Relaxed structures from a DFT study of interstitial Co in ZnTe (F-43m)

They can include metastable forms and reference structures, such as a clean host or a free molecule. Learned potentials proposed many of the starting structures, and made any amorphous part.

A periodic cell (CoTe27Zn27, atomic moments summing to 1.1 μB), relaxed in r2SCAN+rVV10:
55
Lattice="9.1221 0 -9.1221 0 9.1221 -9.1221 9.1221 9.1221 0" pbc="T T T"
Zn 12.018 12.11 -18.118
Te 16.7 16.658 -16.775
Te 10.584 10.554 -16.687
Te 13.669 13.685 -16.688
Te 10.67 7.539 -13.686
Te 7.599 10.614 -13.706
Te 13.702 10.619 -13.707
Te 10.669 13.662 -13.722
Te 16.72 13.678 -13.697
Te 13.69 16.743 -13.689
Zn 6.092 6.099 -12.184
Zn 9.142 9.104 -12.198
Zn 12.189 12.16 -12.191
Te 7.588 7.628 -10.665
Te 13.69 7.578 -10.672
Te 10.669 10.616 -10.687
Te 16.733 10.617 -10.681
Te 4.552 10.771 -10.651
Te 7.698 13.679 -10.714
Te 13.696 13.679 -10.672
Te 10.68 16.748 -10.681
Te 10.588 4.568 -10.645
Zn 3.062 6.1 -9.154
Zn 6.074 9.2 -9.175
Zn 9.174 12.158 -9.164
Zn 15.216 12.155 -9.166
Zn 6.104 15.111 -9.19
Zn 9.107 6.12 -9.137
Zn 12.156 9.1 -9.146
Te 4.579 7.631 -7.657
Te 13.702 10.608 -7.657
Te 7.621 4.539 -7.649
Te 10.642 7.599 -7.614
Te 7.629 10.657 -7.642
Te 10.665 13.686 -7.639
Zn 6.117 6.101 -6.174
Zn 12.186 12.146 -6.153
Zn 9.105 3.045 -6.08
Zn 12.164 6.114 -6.082
Zn 3.062 9.084 -6.067
Zn 9.138 9.145 -6.107
Zn 15.216 9.102 -6.123
Zn 6.112 12.153 -6.108
Zn 9.124 15.194 -6.105
Te 4.605 4.556 -4.678
Te 7.631 7.582 -4.614
Te 10.667 10.654 -4.6
Zn 6.111 3.108 -3.092
Zn 3.086 5.994 -3.087
Zn 9.196 6.104 -3.101
Zn 6.12 9.095 -3.096
Zn 9.136 12.155 -3.085
Zn 3.083 0.072 -3.048
Co 4.029 4.809 -1.013
Zn 9.095 9.079 -0.038

A periodic cell (CoTe27Zn27, charge +2, atomic moments summing to 2.7 μB), relaxed in r2SCAN+rVV10:
55
Lattice="9.1221 0 -9.1221 0 9.1221 -9.1221 9.1221 9.1221 0" pbc="T T T"
Zn 12.155 12.195 -18.111
Te 10.625 10.618 -16.72
Te 13.691 13.713 -16.702
Te 16.706 16.725 -16.716
Zn 9.126 6.107 -15.215
Zn 12.155 9.129 -15.183
Zn 9.122 12.163 -15.188
Zn 15.168 12.155 -15.185
Te 10.615 7.613 -13.683
Te 7.596 10.637 -13.682
Te 13.665 10.634 -13.679
Te 10.63 13.664 -13.678
Te 16.689 13.711 -13.711
Te 13.682 16.721 -13.689
Zn 12.194 6.157 -12.205
Zn 9.119 9.149 -12.152
Zn 15.17 9.126 -12.168
Zn 12.15 12.161 -12.162
Zn 18.098 12.206 -12.166
Zn 9.117 15.186 -12.169
Zn 12.16 18.157 -12.159
Zn 15.167 15.2 -12.138
Te 7.582 7.596 -10.657
Te 10.625 4.633 -10.64
Te 13.671 7.61 -10.627
Te 4.63 10.643 -10.621
Te 10.635 10.641 -10.641
Te 16.706 10.618 -10.645
Te 7.6 13.686 -10.631
Te 13.665 13.664 -10.646
Te 10.616 16.706 -10.639
Zn 15.207 6.104 -9.132
Zn 12.149 9.148 -9.126
Zn 18.224 9.116 -9.116
Zn 9.123 12.164 -9.136
Zn 15.176 12.158 -9.138
Zn 12.148 15.186 -9.14
Zn 8.98 6.156 -8.989
Zn 6.115 9.022 -8.998
Te 7.566 4.508 -7.584
Te 4.511 7.561 -7.583
Te 10.645 7.598 -7.597
Te 13.672 10.638 -7.602
Te 7.587 10.657 -7.598
Te 10.614 13.688 -7.618
Zn 6.077 0.029 -6.083
Zn 3.067 3.106 -6.143
Zn 6.075 6.084 -6.087
Zn 12.126 6.081 -6.052
Zn 8.999 9.028 -6.121
Te 4.553 4.561 -4.561
Te 10.614 10.649 -4.647
Te 7.566 7.568 -4.533
Zn 6.128 3.094 -3.077
Co 2.315 2.337 -2.333

A periodic cell (CoTe64Zn64, charge +1, atomic moments summing to 2 μB), relaxed in r2SCAN+rVV10:
129
Lattice="-12.1628 0 12.1628 0 12.1628 12.1628 -12.1628 12.1628 0" pbc="T T T"
Zn -0.012 0.014 0.011
Zn -3.03 3.033 0.01
Zn -6.058 6.061 0.013
Zn -9.143 9.146 0.01
Zn -3.031 0.012 3.03
Zn -6.073 3.045 3.042
Zn -0.011 3.033 3.03
Zn -9.12 6.087 3.047
Zn -3.042 6.075 3.042
Zn -12.161 9.131 3.042
Zn -6.085 9.123 3.047
Zn -9.129 12.162 3.042
Te -4.563 4.564 4.564
Te -7.602 7.602 4.562
Te -10.64 10.639 4.563
Te -13.683 13.682 4.561
Zn -6.058 0.016 6.058
Zn -3.042 3.045 6.072
Zn -9.121 3.051 6.084
Zn -12.156 6.088 6.083
Zn -6.083 6.088 6.082
Zn -0.013 6.061 6.058
Zn -15.193 9.148 6.059
Zn -9.121 9.124 6.081
Zn -3.047 9.123 6.084
Zn -12.161 12.165 6.074
Zn -6.084 12.159 6.083
Zn -9.144 15.196 6.06
Te -7.601 4.563 7.601
Te -10.64 7.602 7.602
Te -4.561 7.602 7.602
Te -13.681 10.642 7.601
Te -7.602 10.64 7.602
Te -16.724 13.685 7.603
Te -10.641 13.681 7.602
Te -13.685 16.724 7.602
Zn -9.145 0.014 9.144
Zn -12.161 3.045 9.128
Zn -6.085 3.051 9.12
Zn -15.193 6.061 9.144
Zn -9.121 6.084 9.12
Zn -3.047 6.087 9.12
Zn -12.158 9.123 9.118
Zn -6.082 9.124 9.12
Zn -0.011 9.146 9.141
Zn -15.195 12.173 9.112
Zn -9.12 12.159 9.119
Zn -3.042 12.162 9.128
Zn -12.17 15.198 9.112
Zn -6.061 15.196 9.143
Zn -18.208 9.163 9.158
Zn -9.161 18.21 9.159
Te -10.64 4.563 10.64
Te -13.681 7.602 10.641
Te -7.602 7.602 10.64
Te -10.642 10.641 10.641
Te -4.562 10.639 10.64
Te -19.764 13.685 10.641
Te -13.683 13.684 10.645
Te -7.602 13.681 10.641
Te -16.724 16.725 10.642
Te -13.684 19.765 10.64
Te -16.712 10.655 10.655
Te -10.655 16.712 10.655
Zn -9.129 3.045 12.16
Zn -12.161 6.078 12.16
Zn -6.084 6.088 12.155
Zn -15.195 9.116 12.169
Zn -9.12 9.123 12.156
Zn -3.042 9.131 12.16
Zn -18.255 12.176 12.171
Zn -12.159 12.164 12.159
Zn -6.074 12.164 12.16
Zn -15.206 15.209 12.161
Zn -9.112 15.198 12.169
Zn -12.172 18.259 12.171
Te -13.682 4.562 13.682
Te -16.724 7.603 13.685
Te -10.641 7.603 13.681
Te -19.764 10.641 13.685
Te -13.682 10.646 13.683
Te -7.602 10.641 13.681
Te -22.803 13.683 13.683
Te -16.721 13.684 13.683
Te -10.645 13.684 13.683
Te -4.561 13.683 13.683
Te -19.763 16.725 13.681
Te -13.682 16.722 13.683
Te -7.602 16.724 13.686
Te -16.725 19.764 13.682
Te -10.64 19.765 13.685
Te -13.683 22.804 13.684
Zn -9.145 6.061 15.191
Zn -12.169 9.116 15.195
Zn -6.06 9.147 15.192
Zn -15.206 12.164 15.206
Zn -9.113 12.173 15.195
Zn -18.253 15.199 15.195
Zn -12.162 15.21 15.206
Zn -15.196 18.256 15.196
Te -13.685 7.603 16.724
Te -16.724 10.642 16.724
Te -10.654 10.654 16.713
Te -19.764 13.681 16.725
Te -13.683 13.684 16.721
Te -7.603 13.685 16.725
Te -22.812 16.717 16.717
Te -16.712 16.712 16.712
Te -10.642 16.725 16.725
Te -19.766 19.764 16.73
Te -13.682 19.764 16.725
Te -16.717 22.812 16.717
Zn -9.157 9.161 18.209
Zn -18.209 18.213 18.208
Zn -12.172 12.176 18.254
Zn -15.196 15.199 18.252
Te -13.684 10.641 19.764
Te -16.725 13.681 19.764
Te -10.641 13.685 19.764
Te -19.764 16.731 19.765
Te -13.681 16.725 19.764
Te -22.799 19.763 19.763
Co -19.774 19.786 19.783
Te -16.73 19.764 19.766
Te -19.764 22.8 19.765
Te -13.683 13.683 22.804
Te -16.716 16.717 22.812
Te -19.763 19.763 22.8
Te -22.812 22.812 22.812

A periodic cell (CoTe64Zn64, charge -1), relaxed in r2SCAN+rVV10:
129
Lattice="-12.1628 0 12.1628 0 12.1628 12.1628 -12.1628 12.1628 0" pbc="T T T"
Zn -6.035 6.038 0.003
Zn -9.126 9.166 0.042
Zn -3.033 0.012 3.034
Zn -6.085 3.046 3.044
Zn -9.124 6.092 3.039
Zn -12.166 9.13 3.05
Te -4.559 4.566 4.56
Te -7.601 7.61 4.559
Te -10.643 10.657 4.563
Te -13.682 13.689 4.563
Zn -18.203 12.164 6.046
Zn -3.042 3.048 6.085
Zn -9.123 3.05 6.08
Zn -12.172 6.095 6.082
Zn -6.078 6.094 6.08
Zn -15.175 9.122 6.066
Zn -9.124 9.136 6.08
Zn -12.162 12.173 6.093
Te -7.6 4.568 7.601
Te -10.64 7.607 7.602
Te -4.558 7.61 7.602
Te -7.599 10.649 7.6
Te -13.682 10.651 7.603
Te -16.723 13.686 7.602
Te -10.644 13.689 7.604
Te -13.682 16.726 7.603
Zn -9.141 0.06 9.144
Zn -12.179 3.069 9.116
Zn -6.079 3.052 9.124
Zn -15.189 6.089 9.109
Zn -9.124 6.09 9.125
Zn -3.038 6.093 9.125
Zn -12.165 9.13 9.122
Zn -6.08 9.136 9.125
Zn -0.041 9.167 9.129
Zn -15.21 12.161 9.134
Zn -9.121 12.173 9.122
Zn -12.145 15.226 9.136
Zn -6.072 15.187 9.113
Te -10.645 4.569 10.647
Te -13.685 7.609 10.647
Te -7.6 7.607 10.642
Te -10.642 10.648 10.644
Te -16.758 10.656 10.635
Te -4.561 10.656 10.645
Te -13.68 13.692 10.639
Te -7.602 13.688 10.647
Te -16.721 16.732 10.644
Te -10.644 16.769 10.646
Te -19.762 13.712 10.663
Te -13.695 19.782 10.651
Zn -15.22 9.147 12.144
Zn -9.135 15.225 12.146
Zn -12.161 0.015 12.163
Zn -15.198 3.045 12.166
Zn -9.114 3.072 12.182
Zn -12.163 6.101 12.164
Zn -6.08 6.096 12.175
Zn -9.122 9.13 12.166
Zn -3.052 9.129 12.171
Zn -18.224 12.199 12.178
Zn -12.167 12.176 12.167
Zn -6.093 12.172 12.165
Zn -15.191 15.218 12.172
Zn -12.173 18.266 12.175
Te -13.683 4.568 13.685
Te -16.722 7.607 13.682
Te -10.644 7.608 13.687
Te -13.684 10.644 13.683
Te -7.602 10.649 13.685
Te -19.756 10.679 13.7
Te -22.803 13.691 13.684
Te -16.713 13.717 13.7
Te -10.638 13.691 13.682
Te -4.561 13.689 13.684
Te -19.743 16.724 13.694
Te -13.692 16.745 13.694
Te -7.601 16.725 13.685
Te -16.705 19.759 13.687
Te -10.647 19.781 13.696
Te -13.678 22.813 13.68
Zn -12.164 3.046 15.2
Zn -15.201 6.098 15.205
Zn -9.108 6.091 15.193
Zn -18.242 9.137 15.201
Zn -12.147 9.147 15.217
Zn -6.069 9.122 15.184
Zn -21.272 12.194 15.222
Zn -15.197 12.186 15.197
Zn -9.134 12.161 15.211
Zn -12.171 15.217 15.193
Zn -18.143 15.298 15.276
Zn -15.271 18.172 15.274
Te -13.678 7.607 16.725
Te -16.72 10.652 16.722
Te -19.737 13.704 16.708
Te -13.701 13.718 16.716
Te -7.599 13.683 16.727
Te -22.787 16.713 16.709
Te -10.642 16.73 16.723
Te -19.75 19.771 16.671
Te -13.679 19.758 16.705
Te -16.703 22.799 16.708
Te -10.639 10.658 16.756
Te -16.858 16.887 16.859
Zn -15.275 15.3 18.146
Zn -12.16 6.043 18.204
Zn -15.201 9.137 18.243
Zn -18.242 12.186 18.244
Zn -12.18 12.2 18.225
Zn -21.274 15.19 18.237
Zn -21.247 21.27 18.239
Zn -19.221 19.202 19.229
Te -16.705 13.704 19.739
Te -13.688 16.723 19.746
Te -16.659 19.769 19.747
Te -13.699 10.679 19.759
Te -10.661 13.71 19.764
Te -19.778 16.657 19.782
Te -22.899 19.809 19.753
Te -19.786 22.894 19.782
Co -20.602 20.545 20.62
Zn -18.235 21.261 21.24
Zn -15.222 12.193 21.274
Zn -21.259 18.258 21.272
Te -13.682 13.69 22.806
Te -16.705 16.712 22.788
Te -22.803 22.816 22.806
Te -19.744 19.806 22.911

A periodic cell (CoTe64Zn64, charge -2, atomic moments summing to 0.9 μB), relaxed in r2SCAN+rVV10:
129
Lattice="-12.1628 0 12.1628 0 12.1628 12.1628 -12.1628 12.1628 0" pbc="T T T"
Zn -0.032 0.038 0.032
Zn -3.082 3.089 0.021
Zn -9.193 9.196 0.125
Zn -3.081 0.028 3.08
Zn -6.124 3.066 3.07
Zn -0.023 3.086 3.08
Zn -9.153 6.109 3.062
Zn -3.067 6.131 3.069
Zn -12.206 9.154 3.083
Zn -6.109 9.153 3.057
Zn -9.147 12.22 3.087
Te -4.585 4.586 4.587
Te -7.628 7.628 4.587
Te -10.674 10.681 4.593
Te -13.711 13.713 4.59
Zn -6.09 0.009 6.095
Zn -9.149 3.06 6.108
Zn -3.068 3.066 6.124
Zn -12.195 6.106 6.103
Zn -6.104 6.11 6.106
Zn -15.168 9.137 6.092
Zn -9.151 9.159 6.106
Zn -3.058 9.154 6.109
Zn -12.195 12.197 6.126
Zn -6.103 12.204 6.104
Zn -9.133 15.181 6.106
Zn -12.17 18.246 6.099
Te -7.627 4.584 7.628
Te -10.665 7.625 7.625
Te -4.586 7.63 7.633
Te -13.702 10.678 7.632
Te -7.627 10.674 7.627
Te -16.745 13.698 7.632
Te -10.682 13.701 7.637
Te -13.707 16.742 7.637
Zn -12.207 3.09 9.144
Zn -6.108 3.059 9.149
Zn -15.189 6.106 9.124
Zn -12.193 9.148 9.148
Zn -3.087 12.221 9.147
Zn -6.106 15.186 9.131
Zn -9.188 0.116 9.189
Zn -9.15 6.108 9.153
Zn -3.063 6.108 9.154
Zn -6.108 9.159 9.153
Zn -0.123 9.194 9.192
Zn -15.266 12.148 9.18
Zn -9.154 12.194 9.155
Zn -12.17 15.25 9.183
Te -16.837 10.602 10.604
Te -10.644 16.808 10.645
Te -10.671 4.589 10.677
Te -13.706 7.629 10.677
Te -7.623 7.623 10.67
Te -10.669 10.66 10.672
Te -4.591 10.68 10.676
Te -19.792 13.735 10.702
Te -13.709 13.693 10.66
Te -7.637 13.704 10.682
Te -16.745 16.74 10.668
Te -13.742 19.792 10.705
Zn -9.142 3.087 12.209
Zn -12.191 6.127 12.192
Zn -6.102 6.104 12.199
Zn -9.147 9.147 12.195
Zn -15.266 9.178 12.15
Zn -3.082 9.154 12.209
Zn -18.255 12.165 12.163
Zn -12.197 12.185 12.2
Zn -6.127 12.197 12.194
Zn -15.219 15.213 12.192
Zn -9.184 15.251 12.171
Zn -12.188 18.264 12.188
Zn -6.099 18.25 12.172
Te -13.712 4.593 13.713
Te -16.752 7.627 13.701
Te -10.674 7.627 13.708
Te -13.704 10.64 13.708
Te -19.792 10.709 13.743
Te -7.631 10.677 13.706
Te -22.838 13.721 13.715
Te -16.741 13.686 13.696
Te -10.657 13.691 13.713
Te -4.588 13.713 13.711
Te -19.765 16.724 13.708
Te -13.702 16.734 13.704
Te -7.635 16.743 13.709
Te -16.719 19.769 13.7
Te -10.704 19.792 13.743
Te -13.716 22.843 13.719
Zn -9.126 6.103 15.192
Zn -6.094 9.136 15.176
Zn -15.214 12.186 15.216
Zn -12.19 15.214 15.219
Zn -12.15 9.175 15.267
Zn -9.179 12.147 15.27
Zn -18.163 15.279 15.269
Zn -15.274 18.18 15.276
Te -19.7 19.717 16.614
Te -16.746 10.665 16.746
Te -19.764 13.711 16.724
Te -13.693 13.688 16.741
Te -10.666 16.741 16.745
Te -13.694 19.767 16.719
Te -16.742 22.802 16.746
Te -13.7 7.625 16.756
Te -10.606 10.6 16.84
Te -7.629 13.698 16.75
Te -22.797 16.743 16.75
Te -16.84 16.841 16.841
Zn -15.267 15.282 18.159
Zn -12.163 12.166 18.258
Zn -21.13 21.134 18.315
Zn -19.272 19.259 19.273
Te -16.61 19.724 19.699
Te -13.742 10.707 19.795
Te -16.722 13.715 19.762
Te -10.701 13.737 19.794
Te -19.763 16.622 19.759
Te -13.704 16.724 19.762
Te -22.999 19.847 19.845
Te -19.842 22.985 19.842
Co -20.64 20.578 20.643
Zn -18.314 21.133 21.127
Zn -21.201 18.285 21.209
Te -13.714 13.724 22.839
Te -16.75 16.748 22.797
Te -22.844 22.844 22.847
Te -19.842 19.853 23.001

A periodic cell (CoTe64Zn64, atomic moments summing to 1.1 μB), relaxed in r2SCAN+rVV10:
129
Lattice="-12.1628 0 12.1628 0 12.1628 12.1628 -12.1628 12.1628 0" pbc="T T T"
Zn -0.001 0.001 0.004
Zn -6.084 6.08 0.003
Zn -6.076 3.039 3.035
Zn -9.125 6.087 3.036
Zn -12.165 9.122 3.044
Zn -15.208 12.161 3.046
Zn -3.05 6.078 3.053
Zn -6.084 9.117 3.051
Zn -9.131 12.167 3.051
Zn -12.158 15.192 3.057
Te -4.568 4.554 4.57
Te -7.606 7.596 4.567
Te -10.649 10.643 4.565
Te -13.681 13.672 4.567
Zn -9.1 3.063 6.045
Zn -6.09 0.002 6.092
Zn -12.162 6.079 6.089
Zn -6.086 6.082 6.087
Zn -15.207 9.121 6.087
Zn -9.124 9.132 6.078
Zn -3.049 9.116 6.087
Zn -12.168 12.158 6.094
Zn -6.083 12.165 6.086
Zn -15.196 15.202 6.078
Zn -9.125 15.202 6.086
Zn -12.163 18.243 6.086
Te -7.6 4.559 7.609
Te -10.641 7.611 7.595
Te -4.565 7.594 7.608
Te -13.688 10.635 7.614
Te -7.602 10.639 7.604
Te -16.713 13.68 7.595
Te -10.645 13.678 7.606
Te -13.685 16.72 7.605
Zn -9.136 0.021 9.141
Zn -12.148 3.043 9.127
Zn -6.04 3.063 9.105
Zn -9.098 6.129 9.11
Zn -12.164 9.12 9.13
Zn -6.073 9.133 9.125
Zn -15.206 12.163 9.13
Zn -9.124 12.163 9.126
Zn -3.048 12.167 9.134
Zn -12.164 15.203 9.126
Zn -6.085 15.202 9.127
Zn -9.125 18.241 9.127
Zn -15.195 18.251 9.126
Zn -12.159 21.274 9.135
Co -9.872 2.295 9.868
Te -10.641 4.664 10.649
Te -13.685 7.594 10.647
Te -7.586 7.616 10.649
Te -16.726 10.635 10.646
Te -10.646 10.64 10.647
Te -13.684 13.679 10.646
Te -7.604 13.678 10.648
Te -16.711 16.733 10.645
Te -10.646 16.72 10.648
Te -4.562 10.644 10.652
Te -19.66 13.687 10.655
Te -13.681 19.76 10.652
Zn -9.125 3.044 12.154
Zn -12.229 6.085 12.228
Zn -15.206 9.119 12.166
Zn -9.13 9.119 12.167
Zn -18.23 12.105 12.22
Zn -12.168 12.16 12.17
Zn -6.091 12.157 12.17
Zn -15.207 15.2 12.165
Zn -9.124 15.203 12.165
Zn -3.054 15.192 12.161
Zn -18.247 18.241 12.167
Zn -12.169 18.238 12.171
Zn -15.205 21.285 12.167
Zn -9.132 21.274 12.163
Te -13.703 4.527 13.706
Te -16.725 7.598 13.69
Te -10.646 7.592 13.688
Te -19.787 10.623 13.7
Te -13.689 10.636 13.691
Te -7.612 10.635 13.69
Te -22.81 13.68 13.696
Te -16.726 13.679 13.688
Te -10.644 13.679 13.686
Te -4.564 13.672 13.683
Te -19.776 16.714 13.678
Te -13.688 16.712 13.689
Te -7.603 16.72 13.687
Te -16.727 19.759 13.687
Te -10.649 19.759 13.684
Te -13.685 22.804 13.687
Zn -12.165 9.118 15.207
Zn -6.085 9.121 15.208
Zn -15.205 12.166 15.21
Zn -9.128 12.162 15.208
Zn -18.249 15.207 15.203
Zn -12.164 15.2 15.208
Zn -21.284 18.242 15.207
Zn -15.205 18.242 15.208
Te -13.687 7.598 16.728
Te -16.724 10.639 16.727
Te -10.644 10.633 16.727
Te -19.765 13.68 16.727
Te -13.683 13.679 16.731
Te -7.592 13.679 16.714
Te -22.806 16.721 16.729
Te -16.725 16.72 16.728
Te -10.643 16.731 16.716
Te -19.766 19.764 16.731
Te -13.683 19.758 16.731
Te -16.731 22.802 16.733
Zn -12.216 12.101 18.235
Zn -18.247 18.243 18.249
Zn -15.199 15.207 18.254
Zn -21.282 21.292 18.259
Te -10.652 13.686 19.66
Te -13.698 10.621 19.79
Te -16.725 13.681 19.769
Te -19.768 16.719 19.769
Te -13.671 16.713 19.78
Te -22.806 19.76 19.768
Te -16.728 19.763 19.768
Te -19.783 22.824 19.787
Zn -15.204 18.241 21.285
Zn -18.256 21.292 21.284
Te -13.693 13.68 22.812
Te -16.727 16.721 22.808
Te -19.766 19.76 22.808
Te -22.811 22.789 22.813

A periodic cell (CoTe64Zn64, charge +2, atomic moments summing to 2.6 μB), relaxed in r2SCAN+rVV10:
129
Lattice="-12.1628 0 12.1628 0 12.1628 12.1628 -12.1628 12.1628 0" pbc="T T T"
Zn -6.068 6.072 0.016
Zn -6.076 3.048 3.039
Zn -9.123 6.092 3.041
Zn -3.034 6.085 3.056
Te -13.723 13.721 4.523
Te -4.569 4.572 4.56
Te -7.607 7.613 4.557
Te -10.642 10.639 4.552
Zn -12.092 12.309 5.943
Zn -9.124 3.048 6.088
Zn -3.044 3.082 6.082
Zn -12.148 6.076 6.093
Zn -6.083 6.103 6.081
Zn -9.109 9.138 6.088
Zn -3.044 9.131 6.087
Te -7.605 4.573 7.595
Te -10.629 7.6 7.597
Te -4.563 7.609 7.601
Te -7.598 10.649 7.601
Te -13.604 10.669 7.62
Te -16.735 13.699 7.593
Te -10.641 13.696 7.607
Te -13.687 16.736 7.601
Co -15.826 9.741 8.489
Zn -6.084 3.083 9.121
Zn -9.108 6.087 9.129
Zn -3.046 6.101 9.119
Zn -6.077 9.132 9.12
Zn -0.014 9.131 9.117
Zn -9.108 12.167 9.114
Zn -3.043 12.164 9.119
Zn -12.162 15.242 9.109
Zn -12.083 9.099 9.161
Zn -15.19 12.316 9.156
Te -10.659 4.578 10.626
Te -13.703 7.623 10.621
Te -7.598 7.609 10.639
Te -4.563 10.648 10.638
Te -19.803 13.717 10.601
Te -7.607 13.693 10.636
Te -16.726 16.736 10.64
Te -10.641 16.733 10.643
Te -13.687 19.771 10.638
Te -16.715 10.655 10.717
Te -10.622 10.656 10.657
Te -13.651 13.711 10.678
Zn -3.045 9.133 12.148
Zn -6.083 12.171 12.146
Zn -9.154 3.075 12.158
Zn -12.167 6.089 12.157
Zn -6.086 6.097 12.156
Zn -15.167 9.095 12.24
Zn -9.105 9.12 12.168
Zn -12.141 12.156 12.187
Zn -18.381 12.306 12.231
Zn -15.218 15.244 12.167
Zn -9.122 15.211 12.159
Zn -3.034 15.192 12.165
Zn -12.173 18.262 12.153
Zn -9.146 21.303 12.154
Te -13.699 4.579 13.666
Te -16.729 7.597 13.697
Te -10.66 7.616 13.666
Te -19.773 10.637 13.682
Te -13.673 10.653 13.701
Te -7.603 10.655 13.676
Te -22.817 13.691 13.671
Te -16.719 13.693 13.684
Te -10.637 13.691 13.69
Te -4.568 13.687 13.677
Te -19.773 16.735 13.666
Te -13.683 16.734 13.687
Te -7.604 16.724 13.687
Te -16.724 19.772 13.672
Te -10.643 19.769 13.681
Te -13.687 22.809 13.673
Zn -12.165 3.077 15.171
Zn -9.156 6.083 15.168
Zn -18.24 9.136 15.217
Zn -12.161 9.119 15.219
Zn -6.083 9.128 15.168
Zn -21.293 12.199 15.191
Zn -15.212 12.166 15.217
Zn -9.122 12.164 15.204
Zn -3.046 12.165 15.17
Zn -18.273 15.222 15.193
Zn -12.167 15.213 15.205
Zn -15.219 18.259 15.182
Zn -12.168 21.305 15.179
Te -13.688 7.608 16.728
Te -16.726 10.648 16.727
Te -10.651 10.652 16.721
Te -19.764 13.685 16.722
Te -13.69 13.692 16.718
Te -7.606 13.692 16.72
Te -22.82 16.736 16.716
Te -16.721 16.724 16.713
Te -10.639 16.725 16.723
Te -19.806 19.8 16.68
Te -13.671 19.756 16.72
Te -16.738 22.817 16.714
Zn -18.375 18.191 18.11
Zn -15.182 21.302 18.146
Zn -12.171 6.096 18.24
Zn -9.157 9.127 18.239
Zn -18.245 12.172 18.243
Zn -12.18 12.17 18.242
Zn -6.095 12.182 18.231
Zn -21.293 15.223 18.215
Zn -15.213 15.197 18.245
Te -19.773 22.813 19.749
Te -13.687 10.647 19.763
Te -16.725 13.684 19.763
Te -10.649 13.685 19.756
Te -19.773 16.726 19.767
Te -13.673 16.709 19.756
Te -16.729 19.671 19.753
Te -22.814 19.77 19.763
Zn -9.155 12.16 21.277
Zn -18.243 15.197 21.274
Zn -12.16 15.191 21.29
Zn -15.17 18.169 21.318
Zn -21.307 18.255 21.27
Zn -18.344 21.279 21.29
Te -13.686 13.681 22.801
Te -16.732 16.708 22.814
Te -19.768 19.75 22.819
Te -22.815 22.807 22.8
Zn -12.17 12.171 24.316

A periodic cell (CoTe27Zn27, charge +1, atomic moments summing to 1.9 μB), relaxed in r2SCAN+rVV10:
55
Lattice="9.1221 0 -9.1221 0 9.1221 -9.1221 9.1221 9.1221 0" pbc="T T T"
Te 10.625 10.637 -16.722
Te 13.675 13.678 -16.733
Te 16.705 16.719 -16.719
Zn 9.113 6.097 -15.202
Zn 12.144 9.142 -15.182
Zn 9.118 12.164 -15.192
Zn 15.177 12.171 -15.189
Te 10.61 7.616 -13.683
Te 7.598 10.635 -13.688
Te 13.669 10.644 -13.678
Te 10.629 13.673 -13.68
Te 16.712 13.686 -13.691
Te 13.692 16.679 -13.714
Zn 12.171 6.147 -12.187
Zn 15.177 9.14 -12.151
Zn 12.147 12.165 -12.161
Zn 9.119 15.2 -12.16
Zn 12.195 18.143 -12.191
Zn 9.055 3.092 -12.13
Zn 9.108 9.141 -12.147
Zn 15.19 15.19 -12.149
Te 4.635 10.608 -10.655
Te 10.595 4.685 -10.615
Te 7.57 7.604 -10.644
Te 13.671 7.611 -10.627
Te 10.63 10.64 -10.639
Te 16.709 10.638 -10.637
Te 7.597 13.686 -10.636
Te 13.665 13.672 -10.647
Te 10.628 16.722 -10.64
Zn 12.123 3.076 -9.08
Zn 15.195 6.093 -9.124
Zn 12.144 9.139 -9.12
Zn 18.222 9.124 -9.109
Zn 9.117 12.165 -9.13
Zn 15.174 12.159 -9.132
Zn 12.148 15.194 -9.132
Zn 8.992 6.148 -9.001
Zn 6.097 9.055 -9.016
Te 7.554 4.523 -7.575
Te 4.513 7.578 -7.576
Te 10.633 7.607 -7.587
Te 13.676 10.633 -7.603
Te 7.585 10.659 -7.593
Te 10.615 13.689 -7.61
Zn 6.076 0.013 -6.081
Zn 3.059 3.085 -6.133
Zn 6.062 6.087 -6.071
Zn 12.135 6.061 -6.087
Zn 9.017 9.056 -6.104
Te 4.538 4.561 -4.55
Te 10.641 10.617 -4.64
Te 7.564 7.581 -4.529
Zn 6.119 3.079 -3.072
Co 2.318 2.313 -2.338

A periodic cell (CoTe27Zn27, charge +1, atomic moments summing to 1.9 μB), relaxed in r2SCAN+rVV10:
55
Lattice="9.1221 0 -9.1221 0 9.1221 -9.1221 9.1221 9.1221 0" pbc="T T T"
Zn 12.158 12.174 -18.198
Te 10.638 10.635 -16.691
Te 13.673 13.694 -16.699
Te 16.695 16.751 -16.712
Zn 9.134 12.187 -15.186
Zn 15.18 12.185 -15.186
Zn 18.145 15.24 -15.155
Zn 12.141 9.172 -15.089
Te 7.575 10.681 -13.688
Te 10.648 13.693 -13.67
Te 16.705 13.671 -13.658
Te 13.677 16.736 -13.671
Te 13.695 10.638 -13.638
Te 10.57 7.586 -13.529
Zn 6.092 6.129 -12.159
Zn 12.162 12.195 -12.15
Zn 9.125 3.058 -12.139
Zn 12.182 6.053 -12.072
Zn 15.222 9.124 -12.121
Zn 9.031 9.264 -12.075
Te 4.532 10.686 -10.651
Te 13.723 13.679 -10.651
Te 10.626 4.549 -10.593
Te 7.594 7.622 -10.611
Te 13.671 7.626 -10.612
Te 10.654 10.684 -10.606
Te 16.727 10.656 -10.622
Te 7.583 13.735 -10.642
Te 10.649 16.75 -10.636
Zn 3.128 6.125 -9.207
Zn 6.132 9.276 -9.178
Zn 9.069 12.204 -9.159
Zn 9.118 0.025 -9.103
Zn 6.099 3.059 -9.094
Zn 9.128 6.115 -9.094
Zn 15.178 6.104 -9.097
Zn 12.153 9.148 -9.087
Te 7.623 4.564 -7.59
Te 4.692 7.615 -7.612
Te 10.641 7.619 -7.58
Te 7.621 10.69 -7.569
Te 13.677 10.668 -7.589
Te 10.666 13.695 -7.59
Co 2.355 6.94 -6.793
Zn 6.054 0.029 -6.059
Zn 12.158 6.107 -6.063
Zn 9.136 9.147 -6.068
Zn 3.071 3.052 -6.031
Zn 6.149 6.071 -6.037
Te 10.639 10.669 -4.551
Te 4.565 4.597 -4.54
Te 7.622 7.628 -4.541
Zn 3.041 0.028 -3.047
Zn 6.082 3.08 -3.022
Zn 9.14 6.104 -3.038
